Relaxed structures: Ta4Co6RhCu

Hydrostatic pressure was applied to Ta4Co6RhCu. The atoms and the lattice relaxed at each pressure.

Ta4Co6RhCu (Cm), at 1.5 GPa, spin-polarized, relaxed in PBEsol:
{"group": "Cm", "cell": {"a": 8.353, "b": 4.752, "c": 7.649, "beta": 90.46}, "sites": [["Co", "2a", 0.0021, 0, 0.0044], ["Co", "2a", 0.1712, 0, 0.2461], ["Co", "4b", 0.078, 0.254, 0.7573], ["Co", "4b", 0.4159, 0.2473, 0.2492], ["Cu", "2a", 0.0121, 0, 0.4968], ["Rh", "2a", 0.3276, 0.5, 0.7443], ["Ta", "2a", 0.1626, 0.5, 0.0593], ["Ta", "2a", 0.1678, 0.5, 0.428], ["Ta", "2a", 0.3302, 0, 0.9459], ["Ta", "2a", 0.3387, 0, 0.5622]]}

Ta4Co6RhCu (Cm), at 3 GPa, spin-polarized, relaxed in PBEsol:
{"group": "Cm", "cell": {"a": 8.338, "b": 4.744, "c": 7.636, "beta": 90.43}, "sites": [["Co", "2a", 0.0025, 0, 0.0044], ["Co", "2a", 0.1712, 0, 0.2463], ["Co", "4b", 0.0782, 0.2539, 0.757], ["Co", "4b", 0.4158, 0.2473, 0.2492], ["Cu", "2a", 0.0117, 0, 0.4967], ["Rh", "2a", 0.3277, 0.5, 0.7447], ["Ta", "2a", 0.1625, 0.5, 0.0596], ["Ta", "2a", 0.1677, 0.5, 0.4281], ["Ta", "2a", 0.3303, 0, 0.9458], ["Ta", "2a", 0.3384, 0, 0.5621]]}

Ta4Co6RhCu (Cm), at 4.5 GPa, spin-polarized, relaxed in PBEsol:
{"group": "Cm", "cell": {"a": 8.323, "b": 4.735, "c": 7.622, "beta": 90.42}, "sites": [["Co", "2a", 0.0025, 0, 0.0044], ["Co", "2a", 0.1712, 0, 0.2464], ["Co", "4b", 0.0783, 0.2539, 0.7568], ["Co", "4b", 0.4158, 0.2474, 0.2492], ["Cu", "2a", 0.0116, 0, 0.4967], ["Rh", "2a", 0.3278, 0.5, 0.7448], ["Ta", "2a", 0.1625, 0.5, 0.0597], ["Ta", "2a", 0.1676, 0.5, 0.4281], ["Ta", "2a", 0.3303, 0, 0.9457], ["Ta", "2a", 0.3382, 0, 0.5621]]}
